Cubic Sr2UCoO6 from first principles

Sr2UCoO6 was derived from Ba2UCoO6 (Fm-3m) by replacing Ba by Sr.

Structure relaxed by PBEsol in our DFT code. Relaxed separately: the machine-learned potential MACE-MPA-0 and r2SCAN (our DFT code).

Computing times, on virtual CPUs of a shared AMD EPYC server
Method | k-points | One run
PBEsol (our DFT code) | 7×7×7 | 19 s on 1 CPU
r2SCAN (our DFT code) | 7×7×7 | 68 s on 1 CPU
HSE06 (our DFT code) | 7×7×7 | 92 s on 12 CPUs
MACE-MPA-0 | n/a | under 1 s on 1 CPU
One run is the wall time to compute the 10-atom cell from scratch, at fixed geometry with those k-points, plus any analysis of its bands, orbitals and charges, which differs between methods.

A machine-learned potential finds that this structure, once disturbed, distorts and gains at least 38 meV per atom. Relaxed with PBEsol (VASP) in place of PBEsol (our DFT code), this cell has a mean distance to the nearest neighbour of 2.10 Å in place of 2.18 Å, so its geometry is uncertain. PBEsol often misses the gap of magnetic compounds like this one. In compounds of U, Np and Pu the orbital moment opposes the spin and is usually the larger, so a spin moment doesn't compare with a measured moment. A false metallic state tends to favour parallel spins. Real UO2, for one, is an antiferromagnet, and NpO2 and PuO2 have no ordered moment. Spin-orbit coupling is left out of the properties listed below, though it is strong in a 5f shell. PBEsol: Without a Hubbard U, the 5f levels lie too near the Fermi level, and PBEsol's volumes for magnetic 5f compounds are typically 4 to 5% below the measured ones. r2SCAN: A partly filled 5f shell can settle in one of several states, which need not be the lowest, nor the same in every cell. Bulk Sr2UCoO6 was computed with parallel spins. At its relaxed geometry under PBEsol, the lower of two antiparallel starts ends about 60 meV per magnetic atom higher, and no other order was tried.

Formation energy (eV/atom): PBEsol gives −2.624, r2SCAN gives −2.858
Spin moment per atom (μB): PBEsol gives 0.30, r2SCAN gives 0.30
Volume per atom (Å³): PBEsol gives 13.43, MACE-MPA-0 gives 14.37, r2SCAN gives 13.73
Bulk modulus (GPa): PBEsol gives 139, MACE-MPA-0 gives 107

In VASP, PBEsol converged to another spin state.

At 0 K, PBEsol finds it unstable, with imaginary vibration at the zone centre (down to 158i cm⁻¹).

Cubic, Fm-3m (No. 225), with a = 8.130 Å
O 24e (0, 0, 0.254)
Co 4b (0, 0, 1/2)
Sr 8c (1/4, 1/4, 1/4)
U 4a (0, 0, 0)